Relaxed structures: TaW3S5Te3

One point defect at a time was put into TaW3S5Te3: Te vacancy (site 1 of 3); Ta-on-Te antisite (site 2 of 3). The perfect cell has 24 atoms. Its lattice was held, and the atoms relaxed.

TaW3S5Te3 (Pm), relaxed in r2SCAN+rVV10:
{"group": "Pm", "cell": {"a": 5.748, "b": 3.313, "c": 13.371, "beta": 92.5}, "sites": [["S", "1a", 0.2806, 0, 0.1473], ["S", "1a", 0.3006, 0, 0.3759], ["S", "1a", 0.7155, 0, 0.8541], ["S", "1b", 0.1938, 0.5, 0.6371], ["S", "1b", 0.8101, 0.5, 0.3697], ["Ta", "1a", 0.6218, 0, 0.2611], ["Te", "1a", 0.691, 0, 0.601], ["Te", "1b", 0.2209, 0.5, 0.8923], ["Te", "1b", 0.7867, 0.5, 0.11], ["W", "1a", 0.3718, 0, 0.746], ["W", "1b", 0.1337, 0.5, 0.2595], ["W", "1b", 0.8735, 0.5, 0.7461]]}

TaW3S5Te3 (Pm), relaxed in rVV10:
{"group": "Pm", "cell": {"a": 5.824, "b": 3.361, "c": 13.412, "beta": 92.7}, "sites": [["S", "1a", 0.2801, 0, 0.146], ["S", "1a", 0.3016, 0, 0.3774], ["S", "1a", 0.7163, 0, 0.8553], ["S", "1b", 0.1929, 0.5, 0.6358], ["S", "1b", 0.8111, 0.5, 0.3709], ["Ta", "1a", 0.6218, 0, 0.2612], ["Te", "1a", 0.6896, 0, 0.5986], ["Te", "1b", 0.222, 0.5, 0.8949], ["Te", "1b", 0.7852, 0.5, 0.108], ["W", "1a", 0.3716, 0, 0.746], ["W", "1b", 0.1342, 0.5, 0.2595], ["W", "1b", 0.8737, 0.5, 0.7462]]}

A neutral Te vacancy (site 1 of 3) in TaW3S5Te3 (Pm), 24-atom cell, relaxed in r2SCAN+rVV10:
23
Lattice="0 -6.6269 0 5.7463 -3.3135 0.1249 0.2923 3.3135 13.3674" pbc="T T T"
Te 1.234 -4.972 1.534
Te 1.234 -1.655 1.534
S 4.147 -6.627 2.092
S 4.149 -3.313 2.09
W 5.028 -8.282 3.608
Ta 2.223 -6.627 3.584
W 5.028 -4.972 3.608
Ta 2.22 -3.313 3.575
S 1.171 -4.968 5.005
S 1.171 -1.659 5.005
S 4.106 -6.627 5.148
S 4.105 -3.313 5.141
Te 1.984 -3.313 8.046
S 4.844 -4.966 8.591
S 4.844 -1.661 8.591
W 3.854 -3.313 10.012
W 1.016 -1.581 9.952
W 3.769 0 10.017
W 1.016 1.581 9.952
S 1.881 -3.313 11.393
S 1.912 0 11.487
Te 4.784 -4.992 11.953
Te 4.784 -1.634 11.953

A neutral Te vacancy (site 1 of 3) in TaW3S5Te3 (Pm), 24-atom cell, relaxed in rVV10:
23
Lattice="0 -6.7212 0 5.8227 -3.3606 0.1354 0.3195 3.3606 13.4079" pbc="T T T"
Te 1.273 -5.043 1.514
Te 1.273 -1.678 1.514
S 4.219 -6.721 2.092
S 4.222 -3.361 2.09
W 5.11 -8.399 3.631
Ta 2.269 -6.721 3.603
W 5.11 -5.043 3.631
Ta 2.266 -3.361 3.591
S 1.202 -5.039 5.041
S 1.202 -1.683 5.041
S 4.174 -6.721 5.195
S 4.174 -3.361 5.186
Te 2.017 -3.361 8.04
S 4.915 -5.038 8.603
S 4.915 -1.683 8.603
W 3.913 -3.361 10.042
W 1.038 -1.597 9.977
W 3.822 0 10.05
W 1.038 1.597 9.977
S 1.911 -3.361 11.436
S 1.942 0 11.543
Te 4.852 -5.06 12.027
Te 4.852 -1.661 12.027

A neutral Ta-on-Te antisite (site 2 of 3) in TaW3S5Te3 (Pm), 24-atom cell, relaxed in r2SCAN+rVV10:
24
Lattice="0 -6.6269 0 5.7463 -3.3135 0.1249 0.2923 3.3135 13.3674" pbc="T T T"
Te 1.165 -1.735 1.389
Ta 0.554 -4.578 1.535
S 4.076 -6.661 1.963
S 4.136 -3.321 2.012
Ta 2.075 -6.578 3.429
W 4.946 -5.01 3.514
Ta 2.164 -3.407 3.496
W 4.89 -8.318 3.697
S 1.085 -1.682 4.909
S 1.075 -5.009 5.048
S 3.943 -6.597 5.077
S 4.024 -3.448 5.131
Te 2.086 -3.307 8.125
Te 2.087 0.011 8.126
S 4.954 -4.958 8.668
S 4.957 -1.646 8.667
W 1.085 -1.649 10.032
W 3.964 -3.299 10.11
W 3.967 0.009 10.11
W 1.083 1.667 10.053
S 2.022 -3.293 11.518
S 2.024 -0.003 11.51
Te 4.9 -4.952 12.078
Te 4.861 -1.644 12.069

A neutral Ta-on-Te antisite (site 2 of 3) in TaW3S5Te3 (Pm), 24-atom cell, relaxed in rVV10:
24
Lattice="0 -6.7212 0 5.8227 -3.3606 0.1354 0.3195 3.3606 13.4079" pbc="T T T"
Te 1.264 -1.704 1.379
Ta 0.732 -4.62 1.557
S 4.236 -6.733 1.969
S 4.248 -3.355 2.028
Ta 2.193 -6.629 3.445
Ta 2.268 -3.415 3.542
W 5.09 -5.052 3.552
W 5.039 -8.41 3.721
S 1.175 -1.658 4.951
S 4.08 -6.665 5.129
S 1.163 -5.05 5.092
S 4.161 -3.461 5.191
Te 2.054 -3.384 8.108
Te 2.055 -0.022 8.11
S 4.954 -5.062 8.668
S 4.965 -1.701 8.672
W 1.029 -1.706 10.049
W 3.954 -3.377 10.132
W 3.955 -0.025 10.132
W 1.036 1.659 10.072
S 1.983 -3.368 11.555
S 1.982 -0.041 11.552
Te 4.883 -5.058 12.137
Te 4.861 -1.699 12.135
